Relaxed structures: WMoS2Se2

Biaxial strain was applied to WMoS2Se2 in the (001) plane. Positive strain is tensile. Indices refer to the conventional cell of the ordered crystal (Pm). On the hexagonal axes of the simpler crystal in which Mo and W aren't told apart, (001) is of the type {0001}. The atoms and the rest of the lattice relaxed, so that the only stress is the imposed one.

WMoS2Se2 (Pm), -3% biaxial strain in the (001) plane, relaxed in r2SCAN+D3(BJ) (VASP):
{"group": "Pm", "cell": {"a": 5.44, "b": 3.14, "c": 6.688, "beta": 105.73}, "sites": [["Mo", "1a", 0.9973, 0, 0.9893], ["S", "1a", 0.5824, 0, 0.7473], ["S", "1b", 0.0825, 0.5, 0.7473], ["Se", "1a", 0.7528, 0, 0.2574], ["Se", "1b", 0.2523, 0.5, 0.258], ["W", "1b", 0.4952, 0.5, 0.9884]]}

WMoS2Se2 (Pm), -3% biaxial strain in the (001) plane, relaxed in rev-vdW-DF2 (VASP):
{"group": "Pm", "cell": {"a": 5.442, "b": 3.141, "c": 6.701, "beta": 105.71}, "sites": [["Mo", "1a", 0.9971, 0, 0.989], ["S", "1a", 0.5819, 0, 0.7449], ["S", "1b", 0.0815, 0.5, 0.7452], ["Se", "1a", 0.754, 0, 0.2601], ["Se", "1b", 0.253, 0.5, 0.2605], ["W", "1b", 0.4952, 0.5, 0.9881]]}

WMoS2Se2 (Pm), -1.5% biaxial strain in the (001) plane, relaxed in r2SCAN+D3(BJ) (VASP):
{"group": "Pm", "cell": {"a": 5.524, "b": 3.188, "c": 6.644, "beta": 106.09}, "sites": [["Mo", "1a", 0.9974, 0, 0.9893], ["S", "1a", 0.5824, 0, 0.748], ["S", "1b", 0.083, 0.5, 0.7479], ["Se", "1a", 0.7524, 0, 0.2567], ["Se", "1b", 0.2523, 0.5, 0.2574], ["W", "1b", 0.495, 0.5, 0.9884]]}

WMoS2Se2 (Pm), -1.5% biaxial strain in the (001) plane, relaxed in rev-vdW-DF2 (VASP):
{"group": "Pm", "cell": {"a": 5.526, "b": 3.19, "c": 6.65, "beta": 106.08}, "sites": [["Mo", "1a", 0.9972, 0, 0.989], ["S", "1a", 0.5818, 0, 0.7454], ["S", "1b", 0.0819, 0.5, 0.7456], ["Se", "1a", 0.7537, 0, 0.2597], ["Se", "1b", 0.253, 0.5, 0.2601], ["W", "1b", 0.495, 0.5, 0.988]]}

WMoS2Se2 (Pm), +1.5% biaxial strain in the (001) plane, relaxed in r2SCAN+D3(BJ) (VASP):
{"group": "Pm", "cell": {"a": 5.692, "b": 3.286, "c": 6.559, "beta": 106.81}, "sites": [["Mo", "1a", 0.9977, 0, 0.9893], ["S", "1a", 0.5821, 0, 0.7492], ["S", "1b", 0.084, 0.5, 0.7489], ["Se", "1a", 0.7517, 0, 0.2556], ["Se", "1b", 0.2524, 0.5, 0.2564], ["W", "1b", 0.4947, 0.5, 0.9883]]}

WMoS2Se2 (Pm), +1.5% biaxial strain in the (001) plane, relaxed in rev-vdW-DF2 (VASP):
{"group": "Pm", "cell": {"a": 5.694, "b": 3.287, "c": 6.553, "beta": 106.83}, "sites": [["Mo", "1a", 0.9974, 0, 0.9889], ["S", "1a", 0.5815, 0, 0.7463], ["S", "1b", 0.0827, 0.5, 0.7463], ["Se", "1a", 0.7531, 0, 0.2589], ["Se", "1b", 0.2531, 0.5, 0.2595], ["W", "1b", 0.4948, 0.5, 0.9879]]}

WMoS2Se2 (Pm), +3% biaxial strain in the (001) plane, relaxed in r2SCAN+D3(BJ) (VASP):
{"group": "Pm", "cell": {"a": 5.776, "b": 3.334, "c": 6.519, "beta": 107.18}, "sites": [["Mo", "1a", 0.9979, 0, 0.9893], ["S", "1a", 0.5819, 0, 0.7498], ["S", "1b", 0.0845, 0.5, 0.7494], ["Se", "1a", 0.7513, 0, 0.2551], ["Se", "1b", 0.2525, 0.5, 0.256], ["W", "1b", 0.4946, 0.5, 0.9883]]}

WMoS2Se2 (Pm), +3% biaxial strain in the (001) plane, relaxed in rev-vdW-DF2 (VASP):
{"group": "Pm", "cell": {"a": 5.779, "b": 3.336, "c": 6.505, "beta": 107.22}, "sites": [["Mo", "1a", 0.9975, 0, 0.9888], ["S", "1a", 0.5813, 0, 0.7466], ["S", "1b", 0.0831, 0.5, 0.7465], ["Se", "1a", 0.7528, 0, 0.2587], ["Se", "1b", 0.2533, 0.5, 0.2594], ["W", "1b", 0.4946, 0.5, 0.9878]]}

WMoS2Se2 (Pm), +3% biaxial strain in the (001) plane, other dimensions held, relaxed in r2SCAN+D3(BJ) (VASP):
{"group": "Pm", "cell": {"a": 5.776, "b": 3.334, "c": 6.617, "beta": 106.92}, "sites": [["Mo", "1a", 0.9979, 0, 0.9894], ["S", "1a", 0.5831, 0, 0.7534], ["S", "1b", 0.0857, 0.5, 0.7531], ["Se", "1a", 0.75, 0, 0.2513], ["Se", "1b", 0.2513, 0.5, 0.2521], ["W", "1b", 0.4946, 0.5, 0.9884]]}

WMoS2Se2 (Pm), +3% biaxial strain in the (001) plane, other dimensions held, relaxed in rev-vdW-DF2 (VASP):
{"group": "Pm", "cell": {"a": 5.779, "b": 3.336, "c": 6.616, "beta": 106.92}, "sites": [["Mo", "1a", 0.9976, 0, 0.989], ["S", "1a", 0.5827, 0, 0.7508], ["S", "1b", 0.0846, 0.5, 0.7507], ["Se", "1a", 0.7513, 0, 0.2543], ["Se", "1b", 0.2518, 0.5, 0.2549], ["W", "1b", 0.4947, 0.5, 0.988]]}
